Relaxed structures: CaAl2Ge2

In CaAl2Ge2, one Al atom in 12 was replaced by Zn or Ga. All runs used one cell of 30 atoms, in which the atoms and the lattice relaxed.

Zn substituting for Al in CaAl2Ge2 (P-3m1), 1 in 12, relaxed in PBE (GPAW):
{"group": "P31m", "cell": {"a": 7.28, "c": 14.401}, "sites": [["Al", "1a", 0, 0, 0.314], ["Al", "2b", "1/3", "2/3", 0.313], ["Al", "2b", "1/3", "2/3", 0.815], ["Al", "3c", 0, 0.6661, 0.1856], ["Al", "3c", 0, 0.6715, 0.6885], ["Ca", "3c", 0, 0.331, 0.9975], ["Ca", "3c", 0, 0.3334, 0.5011], ["Ge", "1a", 0, 0, 0.1295], ["Ge", "1a", 0, 0, 0.6259], ["Ge", "2b", "1/3", "2/3", 0.1281], ["Ge", "2b", "1/3", "2/3", 0.6307], ["Ge", "3c", 0, 0.6659, 0.8708], ["Ge", "3c", 0, 0.6662, 0.3704], ["Zn", "1a", 0, 0, 0.8155]]}

Ga substituting for Al in CaAl2Ge2 (P-3m1), 1 in 12, relaxed in PBE (GPAW):
{"group": "P31m", "cell": {"a": 7.308, "c": 14.33}, "sites": [["Al", "1a", 0, 0, 0.3146], ["Al", "2b", "1/3", "2/3", 0.3145], ["Al", "2b", "1/3", "2/3", 0.8129], ["Al", "3c", 0, 0.6662, 0.6849], ["Al", "3c", 0, 0.6665, 0.1857], ["Ca", "3c", 0, 0.3324, 0.5003], ["Ca", "3c", 0, 0.3326, 0], ["Ga", "1a", 0, 0, 0.8184], ["Ge", "1a", 0, 0, 0.1293], ["Ge", "1a", 0, 0, 0.63], ["Ge", "2b", "1/3", "2/3", 0.1293], ["Ge", "2b", "1/3", "2/3", 0.6285], ["Ge", "3c", 0, 0.6635, 0.8706], ["Ge", "3c", 0, 0.6666, 0.3708]]}
